Crystal record: GdMnO3 (Pnma)

The starting structure is Materials Project mp-510575.

Method
VASP relaxed the atoms and the lattice in PBE+U, with PBE PAW potentials (O, Mn_pv, Gd), a 520 eV cutoff, Gaussian smearing of 0.05 eV, U = 3.9 eV on Mn d, U = 6 eV on Gd f and 4×3×4 k-points along the computed cell's own vectors. The spins are collinear and spin–orbit coupling is left out, so no moment has an orbital part. An atom's moment is the part within a sphere round it, so the atoms' moments needn't add up to the cell's. In a test, such moments on V to Ni lay typically 0.2 to 0.4 μB from measured ordered moments. In a test, a search of spin orders like the one below ended with antiparallel spins for three in four known antiferromagnets, and with parallel ones for seven in eight ferromagnets.

Computing times, on virtual CPUs of a shared Intel Xeon server
Method | k-points | Work | Runs | Total CPU time
PBE+U (VASP) | 4×3×4 | 1 cell of 20 atoms, relaxed | 6 | 15 h
A total includes any relaxation, mostly from another method's geometry, and further runs for band edges, spin states, other properties or references, whose cells and meshes can differ.

The PBE+U formation energy is against the pure elements, each relaxed by the same method but with no U on Mn. It includes the fitted corrections of Wang et al. (2021) that the Materials Project uses: −0.687 eV for each O and −1.668 eV for each Mn. In a test on known compounds, such values lay typically 0.05 eV per atom from measured enthalpies, and over 0.18 in one case of ten. It doesn't show whether the crystal is stable against other compounds.

Structure
The crystal is orthorhombic (Pnma). Its 20-atom cell in JSON:
{"lattice_angstrom": [[5.9307, 0.0, 0.0], [0.0, 7.5411, 0.0], [0.0, 0.0, 5.3919]], "species": ["O", "O", "O", "O", "O", "O", "O", "O", "O", "O", "O", "O", "Mn", "Mn", "Mn", "Mn", "Gd", "Gd", "Gd", "Gd"], "fractional": [[0.9637, 0.25, 0.3899], [0.4637, 0.25, 0.1101], [0.0363, 0.75, 0.6101], [0.5363, 0.75, 0.8899], [0.8249, 0.0529, 0.7952], [0.3249, 0.4471, 0.7048], [0.1751, 0.5529, 0.2048], [0.6751, 0.9471, 0.2952], [0.1751, 0.9471, 0.2048], [0.6751, 0.5529, 0.2952], [0.8249, 0.4471, 0.7952], [0.3249, 0.0529, 0.7048], [0.0, 0.0, 0.5], [0.5, 0.5, 0.0], [0.0, 0.5, 0.5], [0.5, 0.0, 0.0], [0.5806, 0.25, 0.5175], [0.0806, 0.25, 0.9825], [0.4194, 0.75, 0.4825], [0.9194, 0.75, 0.0175]]}

Spin moments in μB, in the same order of atoms:
PBE+U: 0.01 0.01 0.01 0.01 −0.03 −0.03 −0.03 −0.03 −0.03 −0.03 −0.03 −0.03 −3.88 −3.88 −3.88 −3.88 6.83 6.83 6.83 6.83

Results
Net spin moment of the 20-atom cell: PBE+U gives 12.00 μB
Formation energy: PBE+U gives −2.980 eV/atom
Volume: PBE+U gives 12.06 Å³ per atom

In PBE+U the state given has antiparallel spins that don't cancel, and a gap at the computed k-points. Its spins started with sizes of 5 μB on Mn and 7 μB on Gd. The crystal was first relaxed from a start with parallel spins, and two other patterns of signs were then tried at that geometry. The lower lay 3 meV per atom of Gd or Mn below the first state, so it was relaxed in its turn and is the one given. The first had parallel spins, with a net moment of 44.00 μB for this cell. So small a difference leaves the true order open. The relaxation kept the symmetry of the atoms and their starting spins. Any distortions of under 0.02 Å were then averaged out.

Experiment
The measured lattice constant c is 5.318 Å (quoted by Romaguera-Barcelay et al., 2014; one of 2 reports), while PBE+U gives 5.392 Å. The measured lattice constant a is 5.866 Å (quoted by Romaguera-Barcelay et al., 2014; one of 2 reports), while PBE+U gives 5.931 Å. The measured lattice constant b is 7.431 Å (quoted by Romaguera-Barcelay et al., 2014; one of 2 reports), while PBE+U gives 7.541 Å. The measured magnetic order is antiferromagnetic at 10 K (quoted by Kida et al., 2009; one of 2 reports).